Relaxed structures: V4InC2Sb

In V4InC2Sb, every In atom was replaced by Mg or Zn. Each began in the structure of V4InC2Sb, and the atoms and the lattice relaxed within its symmetry.

V4InC2Sb (P-6m2), relaxed in LDA (Quantum ESPRESSO):
{"group": "P-6m2", "cell": {"a": 3.056, "c": 12.659}, "sites": [["C", "2i", "2/3", "1/3", 0.2548], ["In", "1a", 0, 0, 0], ["Sb", "1d", "1/3", "2/3", 0.5], ["V", "2g", 0, 0, 0.3336], ["V", "2h", "1/3", "2/3", 0.1775]]}

V4InC2Sb (P-6m2), relaxed in r2SCAN+SOC (our DFT code):
{"group": "P-6m2", "cell": {"a": 3.119, "c": 12.79}, "sites": [["C", "2i", "2/3", "1/3", 0.2557], ["In", "1a", 0, 0, 0], ["Sb", "1d", "1/3", "2/3", 0.5], ["V", "2g", 0, 0, 0.3324], ["V", "2h", "1/3", "2/3", 0.18]]}

V4MgC2Sb (P-6m2), relaxed in PBEsol (our DFT code):
{"group": "P-6m2", "cell": {"a": 3.067, "c": 13.004}, "sites": [["C", "2i", "2/3", "1/3", 0.2591], ["Mg", "1a", 0, 0, 0], ["Sb", "1d", "1/3", "2/3", 0.5], ["V", "2g", 0, 0, 0.3374], ["V", "2h", "1/3", "2/3", 0.185]]}

V4ZnC2Sb (P-6m2), relaxed in PBEsol (our DFT code):
{"group": "P-6m2", "cell": {"a": 3.025, "c": 12.55}, "sites": [["C", "2i", "2/3", "1/3", 0.2469], ["Sb", "1d", "1/3", "2/3", 0.5], ["V", "2g", 0, 0, 0.3304], ["V", "2h", "1/3", "2/3", 0.1669], ["Zn", "1a", 0, 0, 0]]}

V4ZnC2Sb (P-6m2), relaxed in LDA (Quantum ESPRESSO):
{"group": "P-6m2", "cell": {"a": 3.004, "c": 12.39}, "sites": [["C", "2i", "2/3", "1/3", 0.246], ["Sb", "1d", "1/3", "2/3", 0.5], ["V", "2g", 0, 0, 0.33], ["V", "2h", "1/3", "2/3", 0.1655], ["Zn", "1a", 0, 0, 0]]}

V4ZnC2Sb (P-6m2), relaxed in r2SCAN+SOC (our DFT code):
{"group": "P-6m2", "cell": {"a": 3.059, "c": 12.546}, "sites": [["C", "2i", "2/3", "1/3", 0.2474], ["Sb", "1d", "1/3", "2/3", 0.5], ["V", "2g", 0, 0, 0.3303], ["V", "2h", "1/3", "2/3", 0.1682], ["Zn", "1a", 0, 0, 0]]}
